Relaxed structures: HgGa2Se3Te

One point defect at a time was put into HgGa2Se3Te: Ga vacancy (site 2 of 2); Te vacancy; Se-on-Hg antisite. The perfect cell has 35 atoms. Its lattice was held, and the atoms relaxed.

HgGa2Se3Te (P1), relaxed in HSE06:
35
Lattice="2.6574 8.8235 -5.5728 8.8438 -3.1105 -5.5634 -8.9702 2.8429 -5.5814" pbc="T T T"
Ga -0.318 8.668 -13.894
Se 4.11 4.066 -12.671
Se 1.274 7.287 -12.673
Se -1.927 10.03 -12.679
Ga 2.806 2.659 -11.182
Ga -3.232 8.624 -11.19
Ga 2.657 8.629 -11.184
Hg -6.295 11.655 -11.154
Hg -0.258 5.69 -11.146
Hg 5.63 5.696 -11.141
Se -1.662 1.365 -9.688
Se 4.226 1.37 -9.683
Se -1.811 7.334 -9.69
Se 4.077 7.34 -9.685
Te 1.282 4.025 -9.536
Te 7.17 4.031 -9.531
Te -4.755 9.99 -9.544
Ga 2.913 -0.15 -8.315
Ga -3.124 5.815 -8.323
Ga 2.764 5.82 -8.317
Se 4.505 -1.531 -7.095
Se 1.303 1.212 -7.101
Se 7.192 1.218 -7.095
Se -7.421 4.428 -7.108
Se -1.533 4.433 -7.103
Se 4.356 4.439 -7.097
Se 1.154 7.182 -7.103
Ga 5.888 -0.189 -5.606
Hg -3.065 2.837 -5.576
Hg 2.824 2.842 -5.57
Ga -0.15 5.775 -5.614
Se 1.271 4.486 -4.114
Te -1.524 1.172 -3.965
Te 4.364 1.177 -3.96
Ga -0.042 2.966 -2.747

HgGa2Se3Te (P1), relaxed in PBEsol:
35
Lattice="2.6195 8.6888 -5.544 8.7105 -3.0555 -5.526 -8.8193 2.8082 -5.5274" pbc="T T T"
Ga -0.294 8.548 -13.796
Se 4.02 4.057 -12.612
Se 1.305 7.138 -12.615
Se -1.923 9.927 -12.62
Ga 2.78 2.631 -11.092
Hg -0.247 5.622 -11.071
Hg 5.547 5.625 -11.074
Ga -3.163 8.501 -11.099
Ga 2.631 8.504 -11.102
Se -1.569 1.4 -9.567
Se 4.225 1.403 -9.57
Se -1.717 7.274 -9.578
Se 4.077 7.277 -9.581
Te 1.225 3.936 -9.439
Te 7.019 3.94 -9.442
Te -4.718 9.807 -9.447
Ga 2.88 -0.137 -8.255
Ga -3.063 5.733 -8.263
Ga 2.731 5.737 -8.266
Se 4.479 -1.547 -7.074
Se 1.251 1.242 -7.079
Se 7.045 1.245 -7.082
Se -7.257 4.32 -7.078
Se -1.463 4.324 -7.082
Se 4.33 4.327 -7.085
Se 1.103 7.116 -7.089
Ga 5.805 -0.181 -5.561
Ga -0.137 5.689 -5.569
Hg 2.63 8.684 -5.551
Hg -3.015 2.807 -5.538
Hg 2.778 2.81 -5.541
Se 1.308 4.462 -4.047
Te -1.543 1.121 -3.906
Te 4.25 1.125 -3.909
Ga -0.037 2.922 -2.732

A neutral Ga vacancy (site 2 of 2) in HgGa2Se3Te (P1), 35-atom cell, spin-polarized, relaxed in HSE06:
34
Lattice="2.6574 8.8235 -5.5728 8.8438 -3.1105 -5.5634 -8.9702 2.8429 -5.5814" pbc="T T T"
Ga -0.202 8.518 -13.922
Se -1.844 9.926 -12.862
Se 1.376 7.221 -12.618
Se 4.175 4.1 -12.548
Ga 2.707 2.606 -11.323
Ga -3.142 8.678 -11.261
Hg -0.222 5.667 -11.082
Ga 2.682 8.636 -11.082
Hg 5.8 5.833 -11.043
Se 3.714 0.736 -9.998
Te -4.15 10.719 -9.793
Se -1.626 1.274 -9.719
Se -1.783 7.412 -9.675
Se 4.028 7.295 -9.557
Te 1.294 3.909 -9.504
Te 7.142 3.971 -9.51
Te -4.55 4.074 -9.408
Ga 2.756 5.737 -8.268
Ga -3.116 5.91 -8.299
Se -7.535 4.501 -7.299
Se -1.496 4.475 -7.148
Se 1.121 7.15 -7.119
Se 7.11 1.269 -7.003
Se 4.137 -1.114 -6.937
Se 1.645 0.873 -6.924
Se 4.286 4.442 -6.912
Hg -2.995 2.764 -5.829
Hg 2.648 8.812 -5.762
Ga -0.167 5.775 -5.599
Ga 5.843 -0.204 -5.511
Hg 2.681 2.743 -5.42
Se 1.238 4.536 -4.077
Te -1.624 1.225 -3.976
Ga -0.197 3.074 -2.772

A neutral Ga vacancy (site 2 of 2) in HgGa2Se3Te (P1), 35-atom cell, spin-polarized, relaxed in PBEsol:
34
Lattice="2.6195 8.6888 -5.544 8.7105 -3.0555 -5.526 -8.8193 2.8082 -5.5274" pbc="T T T"
Ga -0.197 8.394 -13.818
Se -1.846 9.822 -12.787
Se 1.402 7.074 -12.561
Se 4.083 4.086 -12.509
Ga 2.685 2.575 -11.219
Ga -3.08 8.56 -11.148
Hg -0.205 5.603 -10.999
Hg 5.698 5.736 -11.01
Se 3.69 0.764 -9.826
Se -1.532 1.302 -9.578
Se -1.69 7.338 -9.557
Te -4.098 10.544 -9.629
Se 4.026 7.238 -9.494
Te 1.244 3.828 -9.398
Te 6.978 3.88 -9.43
Ga 2.727 5.675 -8.223
Ga -3.054 5.804 -8.246
Se -7.37 4.391 -7.257
Se -1.431 4.354 -7.122
Se 1.075 7.093 -7.101
Se 4.16 -1.166 -6.967
Se 6.979 1.298 -6.98
Se 1.584 0.918 -6.948
Se 4.261 4.339 -6.907
Hg -2.974 2.753 -5.752
Hg 2.62 8.672 -5.702
Ga -0.158 5.691 -5.558
Ga 5.782 -0.219 -5.483
Ga 0.023 -0.149 -5.487
Hg 2.625 2.731 -5.426
Se 1.281 4.518 -4.016
Te -1.642 1.185 -3.905
Te 4.299 1.172 -3.813
Ga -0.176 3.034 -2.756

A neutral Ga vacancy (site 2 of 2) in HgGa2Se3Te (P1), 35-atom cell, spin-polarized, relaxed in r2SCAN:
34
Lattice="2.6627 8.8239 -5.5645 8.8428 -3.1019 -5.5499 -8.9568 2.8456 -5.5541" pbc="T T T"
Ga -0.192 8.516 -13.88
Se -1.838 9.923 -12.829
Se 1.398 7.221 -12.592
Se 4.18 4.114 -12.527
Ga 2.727 2.617 -11.296
Ga -3.127 8.682 -11.221
Ga 2.678 8.651 -11.056
Hg -0.201 5.678 -11.033
Hg 5.839 5.847 -11.018
Se 3.729 0.764 -9.949
Se -1.603 1.28 -9.659
Te -4.135 10.714 -9.742
Se -1.768 7.429 -9.629
Te 1.315 3.906 -9.468
Te 7.131 3.956 -9.481
Se 4.04 7.316 -9.539
Te -4.538 4.07 -9.385
Ga 2.771 5.753 -8.25
Ga -3.105 5.911 -8.279
Se -7.52 4.506 -7.275
Se -1.475 4.472 -7.144
Se 1.112 7.156 -7.115
Se 7.104 1.278 -6.985
Se 4.2 -1.141 -6.942
Se 1.589 0.916 -6.924
Se 4.287 4.449 -6.892
Hg -2.988 2.779 -5.81
Hg 2.662 8.792 -5.747
Ga -0.162 5.776 -5.589
Ga 5.867 -0.212 -5.496
Hg 2.653 2.741 -5.4
Se 1.246 4.563 -4.051
Te -1.633 1.23 -3.947
Ga -0.192 3.085 -2.763

A neutral Te vacancy in HgGa2Se3Te (P1), 35-atom cell, relaxed in HSE06:
34
Lattice="2.6574 8.8235 -5.5728 8.8438 -3.1105 -5.5634 -8.9702 2.8429 -5.5814" pbc="T T T"
Ga -0.343 8.617 -13.807
Se 4.089 4.078 -12.665
Se -2.007 10.058 -12.735
Se 1.166 7.297 -12.514
Ga 3.107 2.237 -11.56
Ga -3.332 8.612 -11.278
Hg 11.367 5.603 -11.005
Hg 5.683 5.82 -11.031
Hg 0.64 4.971 -10.239
Se -1.865 7.263 -9.939
Se 4.241 1.378 -9.694
Se 3.956 7.411 -9.744
Se -1.719 1.345 -9.622
Te 7.1 4.015 -9.492
Te -4.778 9.959 -9.522
Ga -3.139 5.922 -8.466
Ga 2.433 5.92 -8.527
Ga 2.882 -0.15 -8.332
Se 4.104 4.573 -7.291
Se 1.288 1.302 -7.218
Se -1.565 4.496 -7.203
Se 4.543 -1.439 -7.089
Se -7.498 4.298 -7.121
Se 0.982 7.296 -7.112
Se 7.675 1.304 -6.608
Ga -0.048 -0.09 -5.723
Hg -3.016 2.789 -5.719
Hg 2.81 2.9 -5.672
Ga 5.96 -0.109 -5.577
Ga -0.23 5.802 -5.63
Se 1.265 4.544 -4.158
Te 4.325 1.241 -4.025
Te -1.499 1.296 -3.962
Ga -0.001 3.069 -2.703

A neutral Te vacancy in HgGa2Se3Te (P1), 35-atom cell, relaxed in PBEsol:
34
Lattice="2.6195 8.6888 -5.544 8.7105 -3.0555 -5.526 -8.8193 2.8082 -5.5274" pbc="T T T"
Ga -0.32 8.489 -13.709
Se -1.996 9.947 -12.672
Se 4.014 4.091 -12.61
Se 1.179 7.129 -12.428
Ga 3.054 2.278 -11.424
Ga -3.26 8.472 -11.2
Hg 11.209 5.531 -10.973
Hg 5.586 5.729 -10.992
Hg 0.63 4.944 -10.22
Se -1.753 7.145 -9.864
Se 4.215 1.423 -9.565
Se 3.958 7.353 -9.63
Se -1.618 1.364 -9.498
Te 6.951 3.923 -9.407
Te -4.732 9.76 -9.426
Ga 2.395 5.828 -8.5
Ga -3.064 5.822 -8.397
Ga 2.84 -0.146 -8.26
Se 4.071 4.462 -7.288
Se 1.227 1.321 -7.191
Se -1.487 4.378 -7.174
Se 4.519 -1.455 -7.061
Se -7.334 4.2 -7.085
Se 0.933 7.227 -7.104
Se 7.548 1.347 -6.578
Ga -0.039 -0.081 -5.655
Hg -3.002 2.792 -5.662
Hg 2.76 2.859 -5.635
Ga -0.21 5.717 -5.584
Ga 5.879 -0.107 -5.52
Se 1.305 4.512 -4.091
Te 4.212 1.184 -3.966
Te -1.532 1.254 -3.903
Ga -0.001 3.019 -2.685

A neutral Te vacancy in HgGa2Se3Te (P1), 35-atom cell, relaxed in r2SCAN:
34
Lattice="2.6627 8.8239 -5.5645 8.8428 -3.1019 -5.5499 -8.9568 2.8456 -5.5541" pbc="T T T"
Ga -0.328 8.625 -13.768
Se -2.009 10.06 -12.709
Se 4.092 4.094 -12.627
Se 1.167 7.3 -12.471
Ga 3.102 2.28 -11.495
Ga -3.312 8.613 -11.241
Hg 11.361 5.599 -10.979
Hg 5.702 5.834 -11.002
Hg 0.691 4.921 -10.196
Se -1.848 7.262 -9.909
Se 3.963 7.431 -9.713
Se -1.709 1.362 -9.579
Se 4.249 1.405 -9.647
Te 7.108 4.008 -9.471
Te -4.762 9.953 -9.484
Ga 2.458 5.922 -8.506
Ga -3.128 5.926 -8.438
Ga 2.886 -0.131 -8.307
Se 4.119 4.569 -7.283
Se 1.275 1.314 -7.209
Se -1.54 4.492 -7.202
Se 4.554 -1.427 -7.082
Se -7.481 4.316 -7.076
Se 0.976 7.29 -7.12
Se 7.672 1.322 -6.596
Ga -0.048 -0.08 -5.707
Hg -3.009 2.797 -5.713
Hg 2.814 2.902 -5.651
Ga 5.964 -0.098 -5.569
Ga -0.216 5.796 -5.622
Se 1.276 4.56 -4.135
Te 4.322 1.232 -4.011
Te -1.498 1.301 -3.944
Ga 0.003 3.076 -2.693

A neutral Se-on-Hg antisite in HgGa2Se3Te (P1), 35-atom cell, relaxed in HSE06:
35
Lattice="2.6574 8.8235 -5.5728 8.8438 -3.1105 -5.5634 -8.9702 2.8429 -5.5814" pbc="T T T"
Ga -0.333 8.8 -13.916
Se 4.18 4.155 -12.676
Se 1.226 7.349 -12.683
Se -1.997 10.051 -12.63
Ga 2.835 2.758 -11.209
Hg -0.243 5.684 -11.205
Ga -3.189 8.546 -11.168
Ga 2.615 8.628 -11.162
Hg 5.689 5.775 -11.147
Se -1.708 1.416 -9.703
Se 4.196 1.395 -9.702
Se -1.764 7.301 -9.658
Se 4.056 7.346 -9.673
Te 1.262 4.013 -9.554
Te -4.811 9.913 -9.58
Te 7.123 4.102 -9.472
Ga 2.814 5.732 -8.356
Ga 2.841 -0.057 -8.319
Ga -3.128 5.811 -8.312
Se -7.263 4.56 -7.194
Se 4.45 -1.439 -7.136
Se 1.217 1.249 -7.095
Se 7.156 1.237 -7.085
Se -1.548 4.428 -7.067
Se 4.362 4.377 -7.069
Se 1.232 7.03 -6.988
Se 3.115 8.29 -6.042
Ga 5.867 -0.156 -5.544
Hg -3.087 2.794 -5.537
Hg 2.755 2.851 -5.535
Ga -0.268 5.742 -5.489
Se 1.224 4.501 -4.072
Te -1.524 1.174 -3.905
Te 4.316 1.216 -3.948
Ga -0.05 2.978 -2.67

A neutral Se-on-Hg antisite in HgGa2Se3Te (P1), 35-atom cell, relaxed in PBEsol:
35
Lattice="2.6195 8.6888 -5.544 8.7105 -3.0555 -5.526 -8.8193 2.8082 -5.5274" pbc="T T T"
Ga -0.323 8.658 -13.81
Se 4.078 4.132 -12.632
Se 1.251 7.189 -12.62
Se -1.999 9.944 -12.571
Ga 2.823 2.735 -11.085
Hg -0.235 5.618 -11.1
Hg 5.589 5.693 -11.062
Ga -3.14 8.444 -11.059
Ga 2.593 8.496 -11.086
Se -1.6 1.378 -9.603
Se 4.223 1.44 -9.572
Se 4.039 7.276 -9.562
Se -1.682 7.245 -9.541
Te -4.76 9.812 -9.49
Te 1.197 3.915 -9.444
Te 6.96 3.991 -9.378
Ga -3.06 5.717 -8.252
Ga 2.73 5.683 -8.266
Ga 2.83 -0.037 -8.243
Se -7.062 4.442 -7.179
Se 4.427 -1.471 -7.108
Se 7.026 1.245 -7.062
Se 1.171 1.28 -7.067
Se -1.479 4.302 -7.046
Se 4.309 4.298 -7.041
Se 1.091 7.002 -7.014
Se 3.118 8.249 -6.085
Ga 5.811 -0.185 -5.51
Hg -3.044 2.766 -5.508
Hg 2.721 2.809 -5.504
Ga -0.245 5.66 -5.463
Se 1.27 4.471 -4.007
Te -1.543 1.121 -3.854
Te 4.233 1.142 -3.914
Ga -0.046 2.929 -2.674

A neutral Se-on-Hg antisite in HgGa2Se3Te (P1), 35-atom cell, relaxed in r2SCAN:
35
Lattice="2.6627 8.8239 -5.5645 8.8428 -3.1019 -5.5499 -8.9568 2.8456 -5.5541" pbc="T T T"
Ga -0.321 8.792 -13.876
Se 4.17 4.158 -12.657
Se 1.248 7.345 -12.656
Se -1.99 10.048 -12.602
Ga 2.865 2.772 -11.15
Hg -0.228 5.698 -11.158
Hg 5.697 5.775 -11.108
Ga -3.182 8.56 -11.127
Ga 2.634 8.625 -11.138
Se -1.692 1.406 -9.659
Se 4.231 1.427 -9.646
Se -1.759 7.322 -9.613
Se 4.058 7.35 -9.64
Te -4.788 9.981 -9.573
Te 1.265 4.007 -9.515
Te 7.122 4.083 -9.444
Ga 2.863 -0.028 -8.281
Ga -3.114 5.809 -8.284
Ga 2.787 5.759 -8.313
Se -7.216 4.549 -7.169
Se 4.457 -1.443 -7.124
Se 7.157 1.227 -7.069
Se 1.215 1.259 -7.073
Se 4.355 4.398 -7.054
Se -1.538 4.415 -7.05
Se 1.166 7.049 -7.004
Se 3.142 8.358 -6.085
Ga 5.88 -0.174 -5.537
Hg -3.078 2.788 -5.514
Hg 2.767 2.858 -5.508
Ga -0.25 5.738 -5.489
Se 1.233 4.511 -4.04
Te -1.516 1.157 -3.884
Te 4.331 1.199 -3.945
Ga -0.046 2.971 -2.667
